Relaxed structures: Ga4TeSe3

One point defect at a time was put into Ga4TeSe3: Ga-on-Se antisite (site 2 of 3); Ga-on-Te antisite; H interstitial. The perfect cell has 32 atoms. Its lattice was held, and the atoms relaxed.

A neutral Ga-on-Se antisite (site 2 of 3) in Ga4TeSe3 (P3m1), 32-atom cell, spin-polarized, relaxed in PBE+D3(BJ) (GPAW):
{"group": "P3m1", "cell": {"a": 7.719, "c": 16.031}, "sites": [["Ga", "1a", 0, 0, 0.4228], ["Ga", "1a", 0, 0, 0.5765], ["Ga", "1b", "1/3", "2/3", 0.3444], ["Ga", "1c", "2/3", "1/3", 0.0789], ["Ga", "1c", "2/3", "1/3", 0.9239], ["Ga", "3d", 0.001, 0.5005, 0.5744], ["Ga", "3d", 0.0025, 0.5013, 0.4192], ["Ga", "3d", 0.1672, 0.3344, 0.0736], ["Ga", "3d", 0.1673, 0.3346, 0.9208], ["Se", "1a", 0, 0, 0.85], ["Se", "1b", "1/3", "2/3", 0.6477], ["Se", "3d", 0.3334, 0.1667, 0.6471], ["Se", "3d", 0.3334, 0.1667, 0.351], ["Se", "3d", 0.5009, 0.0019, 0.8499], ["Te", "1a", 0, 0, 0.1585], ["Te", "3d", 0.0061, 0.503, 0.1631]]}

A neutral Ga-on-Te antisite in Ga4TeSe3 (P3m1), 32-atom cell, spin-polarized, relaxed in PBE+D3(BJ) (GPAW):
{"group": "P3m1", "cell": {"a": 7.719, "c": 16.031}, "sites": [["Ga", "1a", 0, 0, 0.1985], ["Ga", "1a", 0, 0, 0.4305], ["Ga", "1a", 0, 0, 0.5831], ["Ga", "1c", "2/3", "1/3", 0.0668], ["Ga", "1c", "2/3", "1/3", 0.9137], ["Ga", "3d", 0.0002, 0.5001, 0.5815], ["Ga", "3d", 0.0015, 0.5008, 0.4282], ["Ga", "3d", 0.1513, 0.3025, 0.0657], ["Ga", "3d", 0.1655, 0.331, 0.9116], ["Se", "1a", 0, 0, 0.8374], ["Se", "1b", "1/3", "2/3", 0.3556], ["Se", "1b", "1/3", "2/3", 0.6525], ["Se", "3d", 0.3323, 0.1661, 0.3571], ["Se", "3d", 0.3345, 0.1672, 0.6527], ["Se", "3d", 0.5009, 0.0017, 0.841], ["Te", "3d", 0.0047, 0.5023, 0.1495]]}

A neutral H interstitial in Ga4TeSe3 (P3m1), 32-atom cell, relaxed in PBE+D3(BJ) (GPAW):
{"group": "P3m1", "cell": {"a": 7.719, "c": 16.031}, "sites": [["Ga", "1b", "1/3", "2/3", 0.0689], ["Ga", "1b", "1/3", "2/3", 0.9152], ["Ga", "1c", "2/3", "1/3", 0.4268], ["Ga", "1c", "2/3", "1/3", 0.5813], ["Ga", "3d", 0.1706, 0.3412, 0.5826], ["Ga", "3d", 0.1848, 0.3695, 0.4289], ["Ga", "3d", 0.3333, 0.1667, 0.9142], ["Ga", "3d", 0.3341, 0.167, 0.0669], ["H", "1a", 0, 0, 0.2844], ["Se", "1a", 0, 0, 0.3785], ["Se", "1a", 0, 0, 0.6469], ["Se", "1c", "2/3", "1/3", 0.8428], ["Se", "3d", 0.1671, 0.3342, 0.843], ["Se", "3d", 0.5007, 0.0014, 0.6546], ["Se", "3d", 0.5021, 0.0042, 0.3491], ["Te", "1c", "2/3", "1/3", 0.1542], ["Te", "3d", 0.1655, 0.331, 0.1544]]}
